Relaxed structures: HfZr3In2

In HfZr3In2, every Hf atom was replaced by Ni or Lu. Each began in the structure of HfZr3In2, and the atoms and the lattice relaxed within its symmetry.

HfZr3In2 (P-3m1), relaxed in PBEsol (our DFT code):
{"group": "P-3m1", "cell": {"a": 4.997, "c": 5.957}, "sites": [["Hf", "1a", 0, 0, 0], ["In", "2d", "1/3", "2/3", 0.7489], ["Zr", "1b", 0, 0, 0.5], ["Zr", "2d", "1/3", "2/3", 0.2473]]}

HfZr3In2 (P-3m1), relaxed in LDA (VASP):
{"group": "P-3m1", "cell": {"a": 4.957, "c": 5.893}, "sites": [["Hf", "1a", 0, 0, 0], ["In", "2d", "1/3", "2/3", 0.7488], ["Zr", "1b", 0, 0, 0.5], ["Zr", "2d", "1/3", "2/3", 0.2469]]}

HfZr3In2 (P-3m1), relaxed in r2SCAN-L (VASP):
{"group": "P-3m1", "cell": {"a": 5.049, "c": 6.042}, "sites": [["Hf", "1a", 0, 0, 0], ["In", "2d", "1/3", "2/3", 0.7493], ["Zr", "1b", 0, 0, 0.5], ["Zr", "2d", "1/3", "2/3", 0.2474]]}

HfZr3In2 (P-3m1), relaxed in HSEsol (our DFT code):
{"group": "P-3m1", "cell": {"a": 4.996, "c": 5.98}, "sites": [["Hf", "1a", 0, 0, 0], ["In", "2d", "1/3", "2/3", 0.7497], ["Zr", "1b", 0, 0, 0.5], ["Zr", "2d", "1/3", "2/3", 0.2485]]}

HfZr3In2 (P-3m1), relaxed in optB88-vdW (CP2K):
{"group": "P-3m1", "cell": {"a": 5.066, "c": 6.022}, "sites": [["Hf", "1a", 0, 0, 0], ["In", "2d", "1/3", "2/3", 0.748], ["Zr", "1b", 0, 0, 0.5], ["Zr", "2d", "1/3", "2/3", 0.2469]]}

Zr3NiIn2 (P-3m1), spin-polarized, unstable to distortion according to a learned potential, relaxed in LDA (VASP):
{"group": "P-3m1", "cell": {"a": 4.73, "c": 5.97}, "sites": [["In", "2d", "1/3", "2/3", 0.6726], ["Ni", "1a", 0, 0, 0], ["Zr", "1b", 0, 0, 0.5], ["Zr", "2d", "1/3", "2/3", 0.1542]]}

Zr3NiIn2 (P-3m1), spin-polarized, unstable to distortion according to a learned potential, relaxed in r2SCAN (our DFT code):
{"group": "P-3m1", "cell": {"a": 4.825, "c": 6.059}, "sites": [["In", "2d", "1/3", "2/3", 0.6736], ["Ni", "1a", 0, 0, 0], ["Zr", "1b", 0, 0, 0.5], ["Zr", "2d", "1/3", "2/3", 0.1558]]}

LuZr3In2 (P-3m1), relaxed in LDA (VASP):
{"group": "P-3m1", "cell": {"a": 4.999, "c": 6.025}, "sites": [["In", "2d", "1/3", "2/3", 0.7585], ["Lu", "1a", 0, 0, 0], ["Zr", "1b", 0, 0, 0.5], ["Zr", "2d", "1/3", "2/3", 0.2685]]}

LuZr3In2 (P-3m1), relaxed in r2SCAN (our DFT code):
{"group": "P-3m1", "cell": {"a": 5.095, "c": 6.182}, "sites": [["In", "2d", "1/3", "2/3", 0.7561], ["Lu", "1a", 0, 0, 0], ["Zr", "1b", 0, 0, 0.5], ["Zr", "2d", "1/3", "2/3", 0.2679]]}

LuZr3In2 (P-3m1), relaxed in r2SCAN-L (VASP):
{"group": "P-3m1", "cell": {"a": 5.098, "c": 6.205}, "sites": [["In", "2d", "1/3", "2/3", 0.7589], ["Lu", "1a", 0, 0, 0], ["Zr", "1b", 0, 0, 0.5], ["Zr", "2d", "1/3", "2/3", 0.2716]]}

LuZr3In2 (P-3m1), relaxed in HSEsol (our DFT code):
{"group": "P-3m1", "cell": {"a": 5.046, "c": 6.138}, "sites": [["In", "2d", "1/3", "2/3", 0.7548], ["Lu", "1a", 0, 0, 0], ["Zr", "1b", 0, 0, 0.5], ["Zr", "2d", "1/3", "2/3", 0.2681]]}

LuZr3In2 (P-3m1), relaxed in HSE06 (our DFT code):
{"group": "P-3m1", "cell": {"a": 5.091, "c": 6.216}, "sites": [["In", "2d", "1/3", "2/3", 0.755], ["Lu", "1a", 0, 0, 0], ["Zr", "1b", 0, 0, 0.5], ["Zr", "2d", "1/3", "2/3", 0.2698]]}

LuZr3In2 (P-3m1), relaxed in optB88-vdW (CP2K):
{"group": "P-3m1", "cell": {"a": 5.106, "c": 6.175}, "sites": [["In", "2d", "1/3", "2/3", 0.7595], ["Lu", "1a", 0, 0, 0], ["Zr", "1b", 0, 0, 0.5], ["Zr", "2d", "1/3", "2/3", 0.271]]}

LuZr3In2 (P-3m1), held on the lattice of HfZr3In2, relaxed in PBEsol (our DFT code):
{"group": "P-3m1", "cell": {"a": 4.997, "c": 5.957}, "sites": [["In", "2d", "1/3", "2/3", 0.7583], ["Lu", "1a", 0, 0, 0], ["Zr", "1b", 0, 0, 0.5], ["Zr", "2d", "1/3", "2/3", 0.2669]]}

LuZr3In2 (P-3m1), held on the lattice of HfZr3In2, relaxed in LDA (VASP):
{"group": "P-3m1", "cell": {"a": 4.957, "c": 5.893}, "sites": [["In", "2d", "1/3", "2/3", 0.7582], ["Lu", "1a", 0, 0, 0], ["Zr", "1b", 0, 0, 0.5], ["Zr", "2d", "1/3", "2/3", 0.2658]]}

LuZr3In2 (P-3m1), held on the lattice of HfZr3In2, relaxed in r2SCAN (our DFT code):
{"group": "P-3m1", "cell": {"a": 5.046, "c": 6.034}, "sites": [["In", "2d", "1/3", "2/3", 0.7556], ["Lu", "1a", 0, 0, 0], ["Zr", "1b", 0, 0, 0.5], ["Zr", "2d", "1/3", "2/3", 0.2644]]}

LuZr3In2 (P-3m1), held on the lattice of HfZr3In2, relaxed in r2SCAN-L (VASP):
{"group": "P-3m1", "cell": {"a": 5.049, "c": 6.042}, "sites": [["In", "2d", "1/3", "2/3", 0.7581], ["Lu", "1a", 0, 0, 0], ["Zr", "1b", 0, 0, 0.5], ["Zr", "2d", "1/3", "2/3", 0.2673]]}

LuZr3In2 (P-3m1), held on the lattice of HfZr3In2, relaxed in HSEsol (our DFT code):
{"group": "P-3m1", "cell": {"a": 4.996, "c": 5.98}, "sites": [["In", "2d", "1/3", "2/3", 0.7541], ["Lu", "1a", 0, 0, 0], ["Zr", "1b", 0, 0, 0.5], ["Zr", "2d", "1/3", "2/3", 0.264]]}

LuZr3In2 (P-3m1), held on the lattice of HfZr3In2, relaxed in HSE06 (our DFT code):
{"group": "P-3m1", "cell": {"a": 5.038, "c": 6.048}, "sites": [["In", "2d", "1/3", "2/3", 0.7543], ["Lu", "1a", 0, 0, 0], ["Zr", "1b", 0, 0, 0.5], ["Zr", "2d", "1/3", "2/3", 0.2651]]}
